Relaxed structures: HfNbCGe

Biaxial strain was applied to HfNbCGe in the (11-20) plane. Positive strain is tensile. The atoms and the rest of the lattice relaxed, so that the only stress is the imposed one.

HfNbCGe (P-3m1), -2.4% biaxial strain in the (11-20) plane, relaxed in r2SCAN (VASP):
{"group": "C2/m", "cell": {"a": 5.525, "b": 3.342, "c": 12.697, "beta": 90.0}, "sites": [["C", "2a", 0, 0, 0], ["C", "2c", 0, 0, 0.5], ["Ge", "4i", 0.176, 0.5, 0.258], ["Hf", "4i", 0.1657, 0.5, 0.9018], ["Nb", "4i", 0.1656, 0.5, 0.5896]]}

HfNbCGe (P-3m1), -2.4% biaxial strain in the (11-20) plane, relaxed in PBEsol (GPAW):
{"group": "C2/m", "cell": {"a": 5.468, "b": 3.307, "c": 12.741, "beta": 90.0}, "sites": [["C", "2a", 0, 0, 0], ["C", "2c", 0, 0, 0.5], ["Ge", "4i", 0.1768, 0.5, 0.2586], ["Hf", "4i", 0.1649, 0.5, 0.9019], ["Nb", "4i", 0.1651, 0.5, 0.5888]]}

HfNbCGe (P-3m1), -1.2% biaxial strain in the (11-20) plane, relaxed in r2SCAN (VASP):
{"group": "C2/m", "cell": {"a": 5.593, "b": 3.304, "c": 12.853, "beta": 90.0}, "sites": [["C", "2a", 0, 0, 0], ["C", "2c", 0, 0, 0.5], ["Ge", "4i", 0.1709, 0.5, 0.258], ["Hf", "4i", 0.1663, 0.5, 0.9024], ["Nb", "4i", 0.1661, 0.5, 0.589]]}

HfNbCGe (P-3m1), -1.2% biaxial strain in the (11-20) plane, relaxed in PBEsol (GPAW):
{"group": "C2/m", "cell": {"a": 5.536, "b": 3.269, "c": 12.897, "beta": 90.0}, "sites": [["C", "2a", 0, 0, 0], ["C", "2c", 0, 0, 0.5], ["Ge", "4i", 0.1713, 0.5, 0.2586], ["Hf", "4i", 0.1659, 0.5, 0.9024], ["Nb", "4i", 0.1659, 0.5, 0.5882]]}

HfNbCGe (P-3m1), +1.2% biaxial strain in the (11-20) plane, relaxed in r2SCAN (VASP):
{"group": "C2/m", "cell": {"a": 5.729, "b": 3.236, "c": 13.165, "beta": 90.0}, "sites": [["C", "2a", 0, 0, 0], ["C", "2c", 0, 0, 0.5], ["Ge", "4i", 0.1633, 0.5, 0.2582], ["Hf", "4i", 0.1668, 0.5, 0.9037], ["Nb", "4i", 0.167, 0.5, 0.5878]]}

HfNbCGe (P-3m1), +1.2% biaxial strain in the (11-20) plane, relaxed in PBEsol (GPAW):
{"group": "C2/m", "cell": {"a": 5.67, "b": 3.203, "c": 13.211, "beta": 90.0}, "sites": [["C", "2a", 0, 0, 0], ["C", "2c", 0, 0, 0.5], ["Ge", "4i", 0.1628, 0.5, 0.2588], ["Hf", "4i", 0.1673, 0.5, 0.9037], ["Nb", "4i", 0.1672, 0.5, 0.587]]}

HfNbCGe (P-3m1), +2.4% biaxial strain in the (11-20) plane, relaxed in r2SCAN (VASP):
{"group": "C2/m", "cell": {"a": 5.797, "b": 3.207, "c": 13.321, "beta": 90.0}, "sites": [["C", "2a", 0, 0, 0], ["C", "2c", 0, 0, 0.5], ["Ge", "4i", 0.1605, 0.5, 0.2583], ["Hf", "4i", 0.1668, 0.5, 0.9045], ["Nb", "4i", 0.1671, 0.5, 0.5872]]}

HfNbCGe (P-3m1), +2.4% biaxial strain in the (11-20) plane, relaxed in PBEsol (GPAW):
{"group": "C2/m", "cell": {"a": 5.737, "b": 3.175, "c": 13.367, "beta": 90.0}, "sites": [["C", "2a", 0, 0, 0], ["C", "2c", 0, 0, 0.5], ["Ge", "4i", 0.1604, 0.5, 0.259], ["Hf", "4i", 0.1678, 0.5, 0.9044], ["Nb", "4i", 0.1674, 0.5, 0.5866]]}

HfNbCGe (P-3m1), +2.4% biaxial strain in the (11-20) plane, other dimensions held, relaxed in r2SCAN (VASP):
{"group": "C2/m", "cell": {"a": 5.797, "b": 3.268, "c": 13.321, "beta": 90.0}, "sites": [["C", "2a", 0, 0, 0], ["C", "2c", 0, 0, 0.5], ["Ge", "4i", 0.163, 0.5, 0.2585], ["Hf", "4i", 0.1666, 0.5, 0.9046], ["Nb", "4i", 0.1669, 0.5, 0.5865]]}

HfNbCGe (P-3m1), +2.4% biaxial strain in the (11-20) plane, other dimensions held, relaxed in PBEsol (GPAW):
{"group": "C2/m", "cell": {"a": 5.737, "b": 3.235, "c": 13.367, "beta": 90.0}, "sites": [["C", "2a", 0, 0, 0], ["C", "2c", 0, 0, 0.5], ["Ge", "4i", 0.1629, 0.5, 0.2592], ["Hf", "4i", 0.1672, 0.5, 0.9047], ["Nb", "4i", 0.167, 0.5, 0.5858]]}
